Trigonal PbTa5C3Ge3 from first principles

This crystal was built from SnSi5C3Ge3 (P3m1; itself made from SiGe by substitution) by replacing Sn by Pb, then replacing Si by Ta.

Structure relaxed by r2SCAN in the program VASP. Also run on that structure: LDA (VASP). Relaxed separately: PBEsol (GPAW) and the machine-learned potential PET-MAD-S 1.6.

Computing times, on virtual CPUs of a shared Intel Xeon server
Method | k-points | One run
r2SCAN (VASP) | 10×10×2 | not given
r2SCAN (GPAW) | 10×10×2 | 17 min on 8 CPUs
PBEsol (GPAW) | 10×10×2 | 2.1 min on 8 CPUs
LDA (VASP) | 10×10×2 | not given
PET-MAD-S 1.6 | n/a | under 1 s on 1 CPU
One run is the wall time to compute the 12-atom cell from scratch, at fixed geometry with those k-points, plus any analysis of its bands, orbitals and charges, which differs between methods.

A machine-learned potential finds that this structure, once disturbed, distorts and gains at least 130 meV per atom. The formation energy's elemental references include diamond-cubic C. The density of states is a broadened average over interpolated bands, and can be 20% or more from the value at the Fermi level itself.

Method | Formation energy (eV/atom) | Volume per atom (Å³) | Density of states within 0.4 eV of E_F (states/eV per atom)
r2SCAN | 0.181 | 18.28 | 0.52
PBEsol | 0.231 | 17.71 | 0.58
PET-MAD-S 1.6 | 0.164 | 18.01 | n/a
LDA | n/a | n/a | 0.59

It has no band gap in r2SCAN, and the states at the Fermi level are mainly Ta d.

At 0 K, PET-MAD-S 1.6 finds it unstable, with imaginary vibration at the zone centre (down to 53i cm⁻¹). In r2SCAN it is unstable against its elements.

The crystal is trigonal (P3m1). Its primitive cell in POSCAR format:
PbTa5C3Ge3
1.0
3.2543 0 0
-1.6271 2.8183 0
0 0 23.9186
C Ta Ge Pb
3 5 3 1
Direct
0.6667 0.3333 0.9976
0.6667 0.3333 0.3119
0 0 0.8758
0 0 0.2812
0.6667 0.3333 0.0823
0.6667 0.3333 0.3965
0 0 0.9648
0.6667 0.3333 0.8428
0 0 0.1698
0 0 0.4857
0.6667 0.3333 0.7324
0 0 0.6093